Relaxed structures: MoS2

In MoS2, one Mo atom in 8 was replaced by K or Ce. All runs used one cell of 24 atoms, in which the atoms and the lattice relaxed.

MoS2 (P63/mmc), relaxed in vdW-DF3-opt1 (Quantum ESPRESSO):
{"group": "P6_3/mmc", "cell": {"a": 3.161, "c": 12.3}, "sites": [["Mo", "2c", "1/3", "2/3", 0.25], ["S", "4f", "1/3", "2/3", 0.6226]]}

K substituting for Mo in MoS2 (P63/mmc), 1 in 8, relaxed in rVV10 (our DFT code):
24
Lattice="6.5891 0.0255 -0.0451 -3.2724 5.7191 0.0451 -0.0844 0.0487 12.4101" pbc="T T T"
S 4.554 0.466 1.35
S 0.257 4.41 1.395
S 1.698 0.931 1.468
S 3.497 3.722 1.732
K -0.368 2.124 2.607
Mo 3.131 1.779 3.241
Mo 1.826 4.687 3.25
Mo -1.592 4.986 3.286
S 4.771 0.898 4.683
S 1.435 1.083 4.718
S -0.01 4.006 4.728
S 3.394 3.782 4.793
S 3.245 1.938 7.73
S -0.047 1.939 7.762
S -1.673 4.807 7.775
S 1.615 4.809 7.752
Mo 1.608 0.983 9.3
Mo 4.905 0.994 9.269
Mo -0.025 3.842 9.314
Mo 3.277 3.849 9.277
S 3.27 1.944 10.832
S 1.651 4.788 10.839
S -0.033 1.931 10.866
S -1.666 4.782 10.877

K substituting for Mo in MoS2 (P63/mmc), 1 in 8, relaxed in vdW-DF3-opt1 (Quantum ESPRESSO):
24
Lattice="6.4669 0.0285 -0.0334 -3.2088 5.6147 0.0334 -0.0617 0.0356 12.2571" pbc="T T T"
S 4.472 0.477 1.344
S 1.677 0.91 1.439
S 0.24 4.32 1.377
S 3.438 3.655 1.692
K -0.341 2.075 2.6
Mo 3.099 1.746 3.194
Mo 1.801 4.6 3.203
Mo -1.546 4.875 3.227
S 4.698 0.869 4.658
S 1.418 1.059 4.66
S 3.355 3.703 4.73
S 0.014 3.928 4.691
S 3.197 1.898 7.626
S 1.6 4.716 7.643
S -0.034 1.897 7.653
S -1.627 4.714 7.66
Mo 1.589 0.961 9.186
Mo 4.824 0.972 9.161
Mo -0.012 3.768 9.195
Mo 3.229 3.776 9.164
S -0.024 1.892 10.738
S 3.217 1.906 10.711
S -1.624 4.692 10.744
S 1.63 4.699 10.715

K substituting for Mo in MoS2 (P63/mmc), 1 in 8, relaxed in r2SCAN+D3(BJ) (our DFT code):
24
Lattice="6.4931 0.0233 -0.0399 -3.2264 5.6349 0.0399 -0.0739 0.0427 12.3361" pbc="T T T"
S 4.488 0.457 1.366
S 0.253 4.344 1.405
S 1.682 0.912 1.47
S 3.451 3.662 1.729
K -0.356 2.088 2.598
Mo 3.099 1.748 3.22
Mo 1.807 4.612 3.226
Mo -1.56 4.902 3.26
S 4.706 0.873 4.651
S 1.423 1.062 4.668
S 3.356 3.718 4.748
S 0.001 3.947 4.691
S -0.045 1.909 7.727
S 3.2 1.908 7.698
S -1.648 4.734 7.738
S 1.593 4.735 7.718
Mo 1.586 0.967 9.244
Mo 4.834 0.976 9.217
Mo 3.229 3.791 9.225
Mo -0.024 3.784 9.257
S -0.032 1.901 10.786
S 3.222 1.912 10.756
S -1.641 4.712 10.796
S 1.625 4.717 10.764

K substituting for Mo in MoS2 (P63/mmc), 1 in 8, relaxed in HSE06+D3(BJ) (VASP):
24
Lattice="6.3758 0.0196 -0.0325 -3.1709 5.5313 0.0325 -0.0617 0.0356 11.8662" pbc="T T T"
S 4.401 0.458 1.265
S 0.232 4.262 1.297
S 1.664 0.886 1.354
S 3.385 3.593 1.597
K -0.337 2.042 2.472
Mo 3.058 1.719 3.091
Mo 1.773 4.524 3.089
Mo -1.531 4.795 3.124
S 4.629 0.853 4.531
S 1.391 1.044 4.513
S 3.303 3.641 4.607
S 0.005 3.867 4.564
S -0.038 1.869 7.392
S 3.147 1.86 7.364
S -1.609 4.647 7.396
S 1.572 4.64 7.381
Mo 1.562 0.946 8.907
Mo 4.753 0.951 8.881
Mo -0.019 3.711 8.913
Mo 3.179 3.713 8.879
S -0.031 1.865 10.441
S 3.169 1.875 10.41
S -1.611 4.62 10.442
S 1.607 4.62 10.41

Ce substituting for Mo in MoS2 (P63/mmc), 1 in 8, spin-polarized, relaxed in rVV10 (our DFT code):
{"group": "P-6m2", "cell": {"a": 6.609, "c": 12.302}, "sites": [["Ce", "1a", 0, 0, 0], ["Mo", "1f", "2/3", "1/3", 0.5], ["Mo", "3j", 0.0069, 0.5034, 0], ["Mo", "3k", 0.1667, 0.3334, 0.5], ["S", "2g", 0, 0, 0.3743], ["S", "2i", "2/3", "1/3", 0.123], ["S", "6n", 0.1803, 0.3606, 0.1342], ["S", "6n", 0.5001, 0.0001, 0.3742]]}

Ce substituting for Mo in MoS2 (P63/mmc), 1 in 8, spin-polarized, relaxed in r2SCAN+D3(BJ) (our DFT code):
{"group": "P-6m2", "cell": {"a": 6.512, "c": 12.215}, "sites": [["Ce", "1a", 0, 0, 0], ["Mo", "1f", "2/3", "1/3", 0.5], ["Mo", "3j", 0.0068, 0.5034, 0], ["Mo", "3k", 0.1667, 0.3335, 0.5], ["S", "2g", 0, 0, 0.3752], ["S", "2i", "2/3", "1/3", 0.1219], ["S", "6n", 0.1803, 0.3607, 0.1331], ["S", "6n", 0.5, 0.0001, 0.3751]]}
